Relaxed structures: InGaSb2

Hydrostatic pressure was applied to InGaSb2. The atoms and the lattice relaxed at each pressure.

InGaSb2 (P3m1), at 0.5 GPa, relaxed in PBE (VASP):
{"group": "P3m1", "cell": {"a": 4.512, "c": 7.451}, "sites": [["Ga", "1a", 0, 0, 0.487], ["In", "1b", "1/3", "2/3", 0.9903], ["Sb", "1a", 0, 0, 0.8484], ["Sb", "1b", "1/3", "2/3", 0.3743]]}

InGaSb2 (P3m1), at 1 GPa, relaxed in PBE (VASP):
{"group": "P3m1", "cell": {"a": 4.494, "c": 7.424}, "sites": [["Ga", "1b", "1/3", "2/3", 0.5131], ["In", "1c", "2/3", "1/3", 0.0094], ["Sb", "1b", "1/3", "2/3", 0.1518], ["Sb", "1c", "2/3", "1/3", 0.6257]]}

InGaSb2 (P3m1), at 2 GPa, relaxed in PBE (VASP):
{"group": "P3m1", "cell": {"a": 4.46, "c": 7.377}, "sites": [["Ga", "1b", "1/3", "2/3", 0.5133], ["In", "1c", "2/3", "1/3", 0.009], ["Sb", "1b", "1/3", "2/3", 0.1522], ["Sb", "1c", "2/3", "1/3", 0.6256]]}
